Cubic TiIrCoRu from first principles

TiIrCoRu was built from TiIrCoAl (F-43m) by replacing Al by Ru.

Method
VASP relaxed the cell in r2SCAN, with PBE PAW potentials (Ti_sv, Co, Ru_pv, Ir), a 500 eV cutoff, Gaussian smearing of 0.1 eV. That geometry also served for PBEsol+SOC (VASP). A copy was also relaxed with PBEsol (VASP) and the machine-learned potential MACE-MPA-0.

Computing times, on virtual CPUs of a shared AMD EPYC server
Method | k-points | One run
r2SCAN (VASP) | 11×11×11 | not given
PBEsol (VASP) | 11×11×11 | not given
PBEsol+SOC (VASP) | 11×11×11 | not given
r2SCAN+rVV10 (VASP) | 11×11×11 | not given
RPA@PBEsol (VASP) | n/a | not given
MACE-MPA-0 | n/a | under 1 s on 1 CPU
PBEsol+DMFT (w2dynamics) | 18×18×18 | 17 min on 8 CPUs
One run is the wall time to compute the 4-atom cell from scratch, at fixed geometry with those k-points, plus any analysis of its bands, orbitals and charges, which differs between methods. The RPA's time for a cell covers about twenty starts of its program, on the primitive cell and several k-meshes, which count as one run. DMFT's k-points and times are for primitive cells, which can have fewer atoms, and one run covers its bands and all the iterations of its loop.

A machine-learned potential finds that this structure, once disturbed, distorts and gains at least 302 meV per atom. r2SCAN tends to overstate a metal's moments. The Fermi velocity is from interpolated bands, which at times puts it 10 to 20% too low. The density of states is a broadened average over interpolated bands, and can be 20% or more from the value at the Fermi level itself. Bulk TiIrCoRu was computed with parallel spins. At its relaxed geometry under PBEsol, one antiparallel start ends about 25 meV per magnetic atom higher, and no other order was tried. That test may not hold for r2SCAN, which finds much larger moments.

Structure
Cubic, F-43m (No. 216), with a = 6.099 Å
Ru 4b (0, 0, 1/2)
Ti 4a (0, 0, 0)
Co 4c (1/4, 1/4, 1/4)
Ir 4d (1/4, 1/4, 3/4)

Properties
Property | r2SCAN | PBEsol | PBEsol+SOC | MACE-MPA-0
Formation energy (eV/atom) | −0.199 | −0.040 | n/a | −0.110
Spin moment per atom (μB) | 1.01 | 0.71 | 0.73 | n/a
Volume per atom (Å³) | 14.18 | 13.61 | n/a | 13.97
Density of states at E_F (states/eV per atom) | 0.94 | 1.88 | 1.83 | n/a
Highest phonon at Γ (cm⁻¹) | n/a | 207 | n/a | 157
Mean Fermi velocity (10⁵ m/s) | 2.9 | 1.8 | n/a | n/a

It has no band gap in r2SCAN, and the states at the Fermi level are mainly Ru d and Ti d. Dynamical mean-field theory (PBEsol+DMFT in w2dynamics; U = 7.3 eV and J = 0.88 eV on Co d; U = 4.7 eV and J = 0.62 eV on Ru d; U = 3.7 eV and J = 0.57 eV on Ti d) describes the paramagnet at 600 K. Such results depend on U and J. The paramagnet is a metal whose quasiparticles are damped, so its mass enhancement is rough. It has a mass enhancement of 2.6 and unscreened d moments of up to 1.2 μB.

Stability
At 0 K, r2SCAN finds almost no stiffness against one strain. The RPA's numerical error is about 5 meV per atom in a crystal with a clear gap and 15 in one without (40 in a magnetic metal), or at times three times that, so it doesn't resolve smaller differences. Its formation energies count from magnetic elements whose own energies can be 0.1 to 0.2 eV per atom off. In RPA@PBEsol (VASP), at the r2SCAN geometry and so with some strain energy, this crystal's formation energy from the elements is −0.061 eV/atom.